Relaxed structures: CaHfO3

Biaxial strain was applied to CaHfO3 in the (100) plane. Positive strain is tensile. The atoms and the rest of the lattice relaxed, so that the only stress is the imposed one.

CaHfO3 (Pnma), +0.5% biaxial strain in the (100) plane, relaxed in LDA (VASP):
{"group": "Pnma", "cell": {"a": 5.643, "b": 7.889, "c": 5.5}, "sites": [["Ca", "4c", 0.0508, 0.25, 0.9863], ["Hf", "4b", 0, 0, 0.5], ["O", "4c", 0.0388, 0.75, 0.6054], ["O", "8d", 0.2012, 0.5564, 0.1991]]}

CaHfO3 (Pnma), +1% biaxial strain in the (100) plane, relaxed in LDA (VASP):
{"group": "Pnma", "cell": {"a": 5.623, "b": 7.928, "c": 5.528}, "sites": [["Ca", "4c", 0.0489, 0.25, 0.9869], ["Hf", "4b", 0, 0, 0.5], ["O", "4c", 0.0379, 0.75, 0.6039], ["O", "8d", 0.2011, 0.5559, 0.1997]]}

CaHfO3 (Pnma), +1.5% biaxial strain in the (100) plane, relaxed in LDA (VASP):
{"group": "Pnma", "cell": {"a": 5.603, "b": 7.967, "c": 5.555}, "sites": [["Ca", "4c", 0.0471, 0.25, 0.9876], ["Hf", "4b", 0, 0, 0.5], ["O", "4c", 0.0371, 0.75, 0.6023], ["O", "8d", 0.2008, 0.5553, 0.2]]}

CaHfO3 (Pnma), +1.5% biaxial strain in the (100) plane, other dimensions held, relaxed in LDA (VASP):
{"group": "Pnma", "cell": {"a": 5.662, "b": 7.967, "c": 5.555}, "sites": [["Ca", "4c", 0.0484, 0.25, 0.9867], ["Hf", "4b", 0, 0, 0.5], ["O", "4c", 0.0375, 0.75, 0.6024], ["O", "8d", 0.2023, 0.5552, 0.2009]]}
